MgNi2Al (P63/mmc)

MgNi2Al was modelled from ScNi2Al (P63/mmc) by replacing Sc by Mg.

Structure relaxed by r2SCAN in our DFT code. Relaxed separately: the hybrid HSE06 (our DFT code) and PBEsol (our DFT code).

Computing times, on virtual CPUs of a shared AMD EPYC server
Method | k-points | One run
r2SCAN (our DFT code) | 10×10×4 | 33 s on 1 CPU
PBEsol (our DFT code) | 10×10×4 | 24 s on 1 CPU
LAK (VASP) | 10×10×4 | not given
MS-B86bl (VASP) | 10×10×4 | not given
HSE06 (our DFT code) | 8×8×3 | 56 s on 2 CPUs
HSEsol (our DFT code) | 8×8×3 | 57 s on 2 CPUs
PBEsol+DMFT (w2dynamics) | 14×14×6 | not given
One run is the wall time to compute the 8-atom cell from scratch, at fixed geometry with those k-points, plus any analysis of its bands, orbitals and charges, which differs between methods. DMFT's k-points and times are for primitive cells, which can have fewer atoms, and one run covers its bands and all the iterations of its loop.

The properties listed below are for a state with no moment on Ni. The resistivity is only the part that phonons cause in a perfect, ordered crystal, by the Boltzmann equation with harmonic phonons and no thermal expansion. In tests, half of 74 compounds measured 1.1 to 2 times r2SCAN's value, or 1.2 to 2.1 times PBEsol's, in part from their defects. A quarter measured more, carbides often several times as much, and a few about a third less than was computed. The mean over directions is the inverse of the mean conductivity, and is near a polycrystal's value. HSE06 tends to make a metal's bands too wide and its moments too large, so a GGA is often nearer to measurement. The density of states is a broadened average over interpolated bands, and can be 20% or more from the value at the Fermi level itself.

The crystal is hexagonal (P63/mmc). Its primitive cell in extended XYZ format, in Å:
8
Lattice="4.0417 0 0 -2.0208 3.5002 0 0 0 7.7859" pbc="T T T"
Al 0 0 0
Al 0 0 3.893
Mg 0 2.333 1.946
Mg 2.021 1.167 5.839
Ni 0 2.333 4.498
Ni 2.021 1.167 3.288
Ni 2.021 1.167 0.605
Ni 0 2.333 7.181

At 0 K, r2SCAN finds no imaginary vibration in a supercell of 256 atoms.

Property | r2SCAN | HSE06 | PBEsol
Formation energy (eV/atom) | −0.300 | −0.346 | −0.323
Volume per atom (Å³) | 13.77 | 13.85 | 13.66
Resistivity from phonons at 300 K (mean over directions), in μΩ cm | 10.5 | n/a | 9.6
Bulk modulus (GPa) | n/a | n/a | 107
Density of states at E_F (states/eV per atom) | 0.54 | 0.34 | 0.57
Shear modulus (GPa) | n/a | n/a | 53

It has no band gap in r2SCAN. It has none in HSE06 or HSEsol either. Dynamical mean-field theory (PBEsol+DMFT in w2dynamics; U = 8.5 eV and J = 0.93 eV on Ni d) describes the paramagnet at 600 K. Such results depend on U and J. The paramagnet is a Fermi liquid. It has a mass enhancement of 1.2 and no large unscreened d moment.